Crystal record: V7Ir3Pt18 (P-3m1)

The starting structure is that of TiPt3 (P-3m1), with Ti replaced by V, and the Pt on one of its sites replaced by Ir.

Method
VASP relaxed the atoms and the lattice in PBE, with PBE PAW potentials (V_pv, Ir, Pt), a 520 eV cutoff, Gaussian smearing of 0.1 eV and 6×6×2 k-points along the computed cell's own vectors. The spins are collinear and spin–orbit coupling is left out, so no moment has an orbital part. An atom's moment is the part within a sphere round it, so the atoms' moments needn't add up to the cell's. In a test, such moments on V to Ni lay typically 0.2 to 0.4 μB from measured ordered moments. In a test, a search of spin orders like the one below ended with antiparallel spins for three in four known antiferromagnets, and with parallel ones for seven in eight ferromagnets.

Computing times, on virtual CPUs of a shared server
Method | k-points | Work | Runs | Total CPU time
PBE (VASP) | 6×6×2 | 1 cell of 28 atoms, relaxed | 4 | 16 h
A total includes any relaxation, mostly from another method's geometry, and further runs for band edges, spin states, other properties or references, whose cells and meshes can differ.

The PBE formation energy is against the pure elements, each relaxed by the same method, and has no fitted corrections. In a test on known compounds, such values lay typically 0.05 eV per atom from measured enthalpies, and over 0.18 in one case of ten. It doesn't show whether the crystal is stable against other compounds.

Results
Property | Method and value
Net spin moment of the 28-atom cell | PBE gives 6.79 μB
Formation energy | PBE gives −0.427 eV/atom
Volume | PBE gives 14.88 Å³ per atom

In PBE the state given has parallel spins, and no gap or one of under 0.1 eV. Its spins started with sizes of 2.5 μB on V. The crystal was first relaxed from a start with parallel spins, and two other patterns of signs were then tried at that geometry. The first state is the one given. The nearest other had antiparallel spins that don't cancel, with a net moment of 4.91 μB for this cell, and lay 13 meV per atom of V above it. An order that wasn't tried may lie lower. The relaxation kept the symmetry of the atoms and their starting spins. Any distortions of under 0.02 Å were then averaged out.

Structure
The crystal is trigonal, P-3m1 (No. 164), with a = 5.524 Å, c = 15.766 Å. These and the sites are of the conventional cell, and the computed one has 28 atoms.

Element | Site | Position | Spin moment in PBE (μB)
V | 2c | 0, 0, 0.2820 | 1.24
V | 2d | 1/3, 2/3, 0.1374 | 1.22
V | 2d | 2/3, 1/3, 0.4275 | 1.45
V | 1a | 0, 0, 0 | 0.17
Ir | 3e | 0, 1/2, 0 | −0.18
Pt | 6i | 0.1665, 0.3330, 0.4283 | −0.09
Pt | 6i | 0.3323, 0.1661, 0.1408 | −0.06
Pt | 6i | 0.0012, 0.5006, 0.2851 | −0.07